Relaxed structures: ZnS

In ZnS, one S atom in 16 was replaced by As, Se or Br. All runs used one cell of 32 atoms, in which the atoms and the lattice relaxed.

As substituting for S in ZnS (F-43m), 1 in 16, relaxed in PBEsol (VASP):
{"group": "I-43m", "cell": {"a": 10.749}, "sites": [["As", "2a", 0, 0, 0], ["S", "6b", 0, 0, 0.5], ["S", "24g", 0.0002, 0.2517, 0.7483], ["Zn", "8c", 0.1274, 0.1274, 0.8726], ["Zn", "24g", 0.1241, 0.1241, 0.3742]]}

Se substituting for S in ZnS (F-43m), 1 in 16, relaxed in PBEsol (VASP):
{"group": "I-43m", "cell": {"a": 10.749}, "sites": [["S", "6b", 0, 0, 0.5], ["S", "24g", 0.0001, 0.2514, 0.2514], ["Se", "2a", 0, 0, 0], ["Zn", "8c", 0.1297, 0.1297, 0.8703], ["Zn", "24g", 0.1242, 0.1242, 0.3748]]}

Br substituting for S in ZnS (F-43m), 1 in 16, relaxed in PBEsol (VASP):
{"group": "I-43m", "cell": {"a": 10.831}, "sites": [["Br", "2a", 0, 0, 0], ["S", "6b", 0, 0, 0.5], ["S", "24g", 0.0017, 0.2517, 0.2517], ["Zn", "8c", 0.1404, 0.1404, 0.8596], ["Zn", "24g", 0.124, 0.376, 0.624]]}
